Computed properties of Fe3C2 (Pnma)

This crystal was derived from Cr3C2 (Pnma) by replacing Cr by Fe.

Method
Our DFT code relaxed the cell in PBE, with our DFT code's soft PAW datasets, plane waves to 420 eV, Gaussian smearing of 0.1 eV. That geometry also served for r2SCAN (our DFT code) and LDA (VASP). A copy was also relaxed with the machine-learned potential MACE-MPA-0.

Computing times, on virtual CPUs of a shared Intel Xeon (Granite Rapids) server
Method | k-points | One run
PBE (our DFT code) | 5×11×3 | 3.4 min on 2 CPUs
LDA (VASP) | 5×11×3 | not given
r2SCAN (our DFT code) | 5×11×3 | 3.2 min on 4 CPUs
MACE-MPA-0 | n/a | 1.2 s on 1 CPU
One run is the wall time to compute the 20-atom cell from scratch, at fixed geometry with those k-points, plus any analysis of its bands, orbitals and charges, which differs between methods.

The density of states is a broadened average over interpolated bands, and can be 20% or more from the value at the Fermi level itself. The formation energy's elemental references include diamond-cubic C. The spins were started parallel, and another order may lie lower.

Structure
The crystal is orthorhombic, Pnma (No. 62), with a = 5.469 Å, b = 2.740 Å, c = 11.187 Å. Its sites are C 4c (0.390, 1/4, 0.2952), 4c (0.237, 3/4, 0.0490); Fe 4c (0.471, 1/4, 0.0967), 4c (0.178, 3/4, 0.2255), 4c (0.129, 1/4, 0.9304).

Properties
Property | Method and value
Formation energy (eV/atom) | PBE gives 0.117, MACE-MPA-0 gives 0.149
Spin moment per atom (μB) | PBE gives 0.79, r2SCAN gives 1.04, LDA gives 0.68
Volume per atom (Å³) | PBE gives 8.38, MACE-MPA-0 gives 8.03
Bulk modulus (GPa) | MACE-MPA-0 gives 159
Density of states within 0.4 eV of E_F (states/eV per atom) | PBE gives 0.74, r2SCAN gives 0.53, LDA gives 0.89

It has no band gap in PBE, and the states at the Fermi level are mainly Fe d.

Stability
At 0 K, MACE-MPA-0 finds no imaginary vibration at the zone centre. In PBE it is unstable against its elements.